Relaxed structures: Pt2CuIn4

In Pt2CuIn4, one Pt atom in 8 was replaced by Pd or Ag. All runs used one cell of 28 atoms, in which the atoms and the lattice relaxed.

Pt2CuIn4 (R-3m), relaxed in r2SCAN+SOC:
{"group": "R-3m", "cell": {"a": 4.308, "c": 27.092}, "sites": [["Cu", "3a", 0, 0, 0], ["In", "6c", 0, 0, 0.1994], ["In", "6c", 0, 0, 0.3808], ["Pt", "6c", 0, 0, 0.0943]]}

Pt2CuIn4 (R-3m), relaxed in HSE06:
{"group": "R-3m", "cell": {"a": 4.325, "c": 27.252}, "sites": [["Cu", "3a", 0, 0, 0], ["In", "6c", 0, 0, 0.1993], ["In", "6c", 0, 0, 0.3826], ["Pt", "6c", 0, 0, 0.0949]]}

Pt2CuIn4 (R-3m), relaxed in HISS:
{"group": "R-3m", "cell": {"a": 4.302, "c": 27.265}, "sites": [["Cu", "3a", 0, 0, 0], ["In", "6c", 0, 0, 0.1988], ["In", "6c", 0, 0, 0.3833], ["Pt", "6c", 0, 0, 0.0949]]}

Pd substituting for Pt in Pt2CuIn4 (R-3m), 1 in 8, relaxed in r2SCAN:
{"group": "R3m", "cell": {"a": 8.61, "c": 27.182}, "sites": [["Cu", "3a", 0, 0, 0.0004], ["Cu", "9b", 0.1668, 0.3336, 0.3332], ["In", "3a", 0, 0, 0.1995], ["In", "3a", 0, 0, 0.3803], ["In", "3a", 0, 0, 0.6196], ["In", "3a", 0, 0, 0.8007], ["In", "9b", 0.0008, 0.5004, 0.6197], ["In", "9b", 0.1669, 0.3338, 0.7136], ["In", "9b", 0.167, 0.334, 0.1339], ["In", "9b", 0.1671, 0.3342, 0.5328], ["Pd", "3a", 0, 0, 0.9057], ["Pt", "3a", 0, 0, 0.0948], ["Pt", "9b", 0.1667, 0.3333, 0.2389], ["Pt", "9b", 0.1667, 0.3335, 0.4275]]}

Pd substituting for Pt in Pt2CuIn4 (R-3m), 1 in 8, relaxed in PBEsol:
{"group": "R3m", "cell": {"a": 8.559, "c": 27.028}, "sites": [["Cu", "3a", 0, 0, 0.9997], ["Cu", "9b", 0.0001, 0.5001, 0.0001], ["In", "3a", 0, 0, 0.1992], ["In", "3a", 0, 0, 0.3799], ["In", "3a", 0, 0, 0.6202], ["In", "3a", 0, 0, 0.8005], ["In", "9b", 0.0004, 0.5002, 0.6201], ["In", "9b", 0.0006, 0.5003, 0.1994], ["In", "9b", 0.0011, 0.5005, 0.8005], ["In", "9b", 0.1672, 0.3345, 0.7132], ["Pd", "3a", 0, 0, 0.0942], ["Pt", "3a", 0, 0, 0.9053], ["Pt", "9b", 0, 0.5, 0.0943], ["Pt", "9b", 0.0002, 0.5001, 0.9059]]}

Pd substituting for Pt in Pt2CuIn4 (R-3m), 1 in 8, relaxed in r2SCAN+SOC:
{"group": "R3m", "cell": {"a": 8.603, "c": 27.149}, "sites": [["Cu", "3a", 0, 0, 0.9996], ["Cu", "9b", 0.0003, 0.5002, 0.0001], ["In", "3a", 0, 0, 0.1993], ["In", "3a", 0, 0, 0.3807], ["In", "3a", 0, 0, 0.6194], ["In", "3a", 0, 0, 0.8005], ["In", "9b", 0.0004, 0.5002, 0.8007], ["In", "9b", 0.0006, 0.5003, 0.1994], ["In", "9b", 0.0007, 0.5003, 0.6194], ["In", "9b", 0.167, 0.3339, 0.7138], ["Pd", "3a", 0, 0, 0.0942], ["Pt", "3a", 0, 0, 0.9052], ["Pt", "9b", 0.0001, 0.5, 0.0943], ["Pt", "9b", 0.0002, 0.5001, 0.906]]}

Pd substituting for Pt in Pt2CuIn4 (R-3m), 1 in 8, relaxed in HSE06:
{"group": "R3m", "cell": {"a": 8.633, "c": 27.343}, "sites": [["Cu", "3a", 0, 0, 0.9996], ["Cu", "9b", 0.0005, 0.5003, 0.0001], ["In", "3a", 0, 0, 0.1993], ["In", "3a", 0, 0, 0.3823], ["In", "3a", 0, 0, 0.6177], ["In", "3a", 0, 0, 0.8006], ["In", "9b", 0, 0.5, 0.3821], ["In", "9b", 0.0005, 0.5003, 0.8008], ["In", "9b", 0.0005, 0.5003, 0.1993], ["In", "9b", 0.0007, 0.5003, 0.6177], ["Pd", "3a", 0, 0, 0.0946], ["Pt", "3a", 0, 0, 0.9047], ["Pt", "9b", 0.0001, 0.5, 0.9054], ["Pt", "9b", 0.0001, 0.5001, 0.0949]]}

Pd substituting for Pt in Pt2CuIn4 (R-3m), 1 in 8, relaxed in HISS:
{"group": "R3m", "cell": {"a": 8.585, "c": 27.371}, "sites": [["Cu", "3a", 0, 0, 0.9995], ["Cu", "9b", 0.0006, 0.5003, 0.0001], ["In", "3a", 0, 0, 0.1989], ["In", "3a", 0, 0, 0.3829], ["In", "3a", 0, 0, 0.617], ["In", "3a", 0, 0, 0.8011], ["In", "9b", 0.0003, 0.5001, 0.8013], ["In", "9b", 0.0005, 0.5002, 0.1989], ["In", "9b", 0.0005, 0.5003, 0.3827], ["In", "9b", 0.0009, 0.5005, 0.6171], ["Pd", "3a", 0, 0, 0.0947], ["Pt", "3a", 0, 0, 0.9045], ["Pt", "9b", 0.0001, 0.5001, 0.9054], ["Pt", "9b", 0.0002, 0.5001, 0.095]]}

Ag substituting for Pt in Pt2CuIn4 (R-3m), 1 in 8, relaxed in r2SCAN:
{"group": "R3m", "cell": {"a": 8.635, "c": 27.24}, "sites": [["Ag", "3a", 0, 0, 0.9068], ["Cu", "3a", 0, 0, 0.001], ["Cu", "9b", 0.168, 0.336, 0.3334], ["In", "3a", 0, 0, 0.1995], ["In", "3a", 0, 0, 0.3807], ["In", "3a", 0, 0, 0.6196], ["In", "3a", 0, 0, 0.7991], ["In", "9b", 0.0007, 0.5003, 0.7998], ["In", "9b", 0.0069, 0.5034, 0.1983], ["In", "9b", 0.1671, 0.3341, 0.7136], ["In", "9b", 0.1709, 0.3419, 0.9549], ["Pt", "3a", 0, 0, 0.0949], ["Pt", "9b", 0.0002, 0.5001, 0.094], ["Pt", "9b", 0.0004, 0.5002, 0.9056]]}

Ag substituting for Pt in Pt2CuIn4 (R-3m), 1 in 8, relaxed in PBEsol:
{"group": "R3m", "cell": {"a": 8.582, "c": 27.078}, "sites": [["Ag", "3a", 0, 0, 0.9067], ["Cu", "3a", 0, 0, 0.0009], ["Cu", "9b", 0.1679, 0.3359, 0.3334], ["In", "3a", 0, 0, 0.1994], ["In", "3a", 0, 0, 0.3803], ["In", "3a", 0, 0, 0.62], ["In", "3a", 0, 0, 0.7991], ["In", "9b", 0.0006, 0.5003, 0.7999], ["In", "9b", 0.0061, 0.503, 0.1984], ["In", "9b", 0.1671, 0.3341, 0.7132], ["In", "9b", 0.1703, 0.3406, 0.9552], ["Pt", "3a", 0, 0, 0.0947], ["Pt", "9b", 0.0002, 0.5001, 0.0939], ["Pt", "9b", 0.0005, 0.5002, 0.9057]]}

Ag substituting for Pt in Pt2CuIn4 (R-3m), 1 in 8, relaxed in r2SCAN+SOC:
{"group": "R3m", "cell": {"a": 8.622, "c": 27.238}, "sites": [["Ag", "3a", 0, 0, 0.9069], ["Cu", "3a", 0, 0, 0.0011], ["Cu", "9b", 0.168, 0.3359, 0.3334], ["In", "3a", 0, 0, 0.1993], ["In", "3a", 0, 0, 0.381], ["In", "3a", 0, 0, 0.6193], ["In", "3a", 0, 0, 0.7992], ["In", "9b", 0.0008, 0.5004, 0.7999], ["In", "9b", 0.0072, 0.5036, 0.1981], ["In", "9b", 0.1671, 0.3342, 0.7138], ["In", "9b", 0.171, 0.342, 0.9547], ["Pt", "3a", 0, 0, 0.0948], ["Pt", "9b", 0.0001, 0.5, 0.0939], ["Pt", "9b", 0.0003, 0.5001, 0.9057]]}

Ag substituting for Pt in Pt2CuIn4 (R-3m), 1 in 8, relaxed in HSE06:
{"group": "R3m", "cell": {"a": 8.667, "c": 27.381}, "sites": [["Ag", "3a", 0, 0, 0.9068], ["Cu", "3a", 0, 0, 0.0013], ["Cu", "9b", 0.1685, 0.337, 0.3334], ["In", "3a", 0, 0, 0.1992], ["In", "3a", 0, 0, 0.3827], ["In", "3a", 0, 0, 0.6173], ["In", "3a", 0, 0, 0.7989], ["In", "9b", 0.0008, 0.5004, 0.7998], ["In", "9b", 0.0078, 0.5039, 0.198], ["In", "9b", 0.1672, 0.3344, 0.7157], ["In", "9b", 0.1724, 0.3447, 0.9532], ["Pt", "3a", 0, 0, 0.0954], ["Pt", "9b", 0.0003, 0.5001, 0.905], ["Pt", "9b", 0.0003, 0.5002, 0.0944]]}

Ag substituting for Pt in Pt2CuIn4 (R-3m), 1 in 8, relaxed in HISS:
{"group": "R3m", "cell": {"a": 8.626, "c": 27.364}, "sites": [["Ag", "3a", 0, 0, 0.9069], ["Cu", "3a", 0, 0, 0.0013], ["Cu", "9b", 0.1686, 0.3372, 0.3335], ["In", "3a", 0, 0, 0.1988], ["In", "3a", 0, 0, 0.3835], ["In", "3a", 0, 0, 0.6165], ["In", "3a", 0, 0, 0.7994], ["In", "9b", 0.0009, 0.5005, 0.8002], ["In", "9b", 0.008, 0.504, 0.1975], ["In", "9b", 0.1672, 0.3345, 0.7164], ["In", "9b", 0.1729, 0.3459, 0.9526], ["Pt", "3a", 0, 0, 0.0955], ["Pt", "9b", 0.0001, 0.5, 0.9048], ["Pt", "9b", 0.0002, 0.5001, 0.0945]]}
